Computed properties of LaGd3S6 (P3m1)

This crystal was built from LaGd3O6 (P3m1; itself made from Gd2O3 by substitution) by replacing O by S.

Method
Structure relaxed by PBE in our DFT code. Also run on that structure: the hybrid HSEsol (our DFT code) and RPBE+U (VASP; U = 6 eV on Gd f).

Computing times, on virtual CPUs of a shared Intel Xeon (Granite Rapids) server
Method | k-points | One run
PBE (our DFT code) | 7×7×2 | 2.1 min on 2 CPUs
RPBE+U (VASP) | 7×7×2 | not given
r2SCAN+rVV10 (our DFT code) | 7×7×2 | 2.9 min on 2 CPUs
HSEsol (our DFT code) | 4×4×1 | 3.2 min on 2 CPUs
One run is the wall time to compute the 10-atom cell from scratch, at fixed geometry with those k-points, plus any analysis of its bands, orbitals and charges, which differs between methods.

The formation energy's elemental references include the S8 molecule. PBE: Without U the 4f levels lie too near the Fermi level. HSEsol: An open 4f shell can settle in one of several states, which need not be the lowest. RPBE+U: An open 4f shell can settle in one of several states. Bulk LaGd3S6 was computed with parallel spins. At its relaxed geometry under PBE, the lower of two antiparallel starts ends within 15 meV per magnetic atom, so the true order is left open.

Structure
The crystal is trigonal (P3m1). Its primitive cell in POSCAR format:
LaGd3S6
1.0
4.4865 0 0
-2.2432 3.8854 0
0 0 14.2528
S La Gd
6 1 3
Direct
0 0 0.9945
0.6667 0.3333 0.1849
0.3333 0.6667 0.3294
0 0 0.5036
0.6667 0.3333 0.676
0.3333 0.6667 0.8202
0.3333 0.6667 0.1171
0.6667 0.3333 0.3825
0.6667 0.3333 0.8725
0.3333 0.6667 0.6194

Properties
Property | PBE | HSEsol | RPBE+U
Band gap (eV) | 1.16 | 2.53 | 1.90
Formation energy (eV/atom) | −2.049 | n/a | n/a
Spin moment per atom (μB) | 2.10 | 2.10 | 2.10
Volume per atom (Å³) | 24.85 | n/a | n/a
Harmonic-mean electron mass (m_e) | n/a | n/a | 0.566

In PBE the valence edge is mainly S p; the conduction edge is mainly Gd f.

Stability
At 0 K, the machine-learned potential MACE-MPA-0 finds no imaginary vibration in a supercell of 40 atoms.